Monoclinic Cd6Zn4Se2TeS7 from first principles

This crystal was derived from Cd3Zn2SeTe4 (R3m; itself made from CdTe by substitution) by replacing 87.5% of the Te by S in an ordered pattern.

How was it computed?
The geometry is from PBEsol (VASP, 450 eV cutoff) under symmetry constraints. Single-point runs followed with the hybrid HSE06 (VASP).

Computing times, on virtual CPUs of a shared Intel Xeon server
Method | k-points | One run
PBEsol (VASP) | 5×3×1 | not given
r2SCAN (GPAW) | 5×3×1 | 23 min on 8 CPUs
HSE06 (VASP) | 3×2×1 | not given
One run is the wall time to compute the 20-atom cell from scratch, at fixed geometry with those k-points, plus any analysis of its bands, orbitals and charges, which differs between methods.

Spin-orbit coupling is left out of the properties listed below, though the crystal holds Te. The formation energy's elemental references include the S8 molecule.

Where are the atoms?
The crystal is monoclinic (Pm). Its primitive cell in fractional coordinates:
a, b, c = 4.061, 7.008, 16.984 Å; α, β, γ = 97.74°, 90°, 90°
Zn 0.5 0.9018 0.1951
Zn 0 0.398 0.2015
Zn 0.5 0.1027 0.8042
Zn 0 0.5961 0.791
Se 0 0.8486 0.5414
Se 0.5 0.348 0.5477
Cd 0 0.0243 0.0068
Cd 0.5 0.4814 0.0157
Cd 0 0.7975 0.386
Cd 0.5 0.2955 0.3925
Cd 0 0.1992 0.6121
Cd 0.5 0.7076 0.6081
S 0 0.0572 0.1568
S 0.5 0.5513 0.1636
S 0.5 0.9472 0.3329
S 0 0.4435 0.3385
S 0 0.2492 0.7614
S 0.5 0.7568 0.7574
S 0.5 0.1464 0.9431
Te 0 0.6478 0.9442

What does the calculation predict?
Band gap (eV): PBEsol gives 0.11, HSE06 gives 1.16
Formation energy (eV/atom): PBEsol gives −0.584
Volume per atom (Å³): PBEsol gives 23.95

The PBEsol gap is so narrow that the bands may be crossed or inverted.

What is known of its stability?
At 0 K, the machine-learned potential MACE-MPA-0 finds no imaginary vibration in a supercell of 40 atoms. Its PBEsol energy of mixing from Cd3Zn2SeTe4 and Cd3Zn2SeS4 in the R3m structure is +26 meV/atom.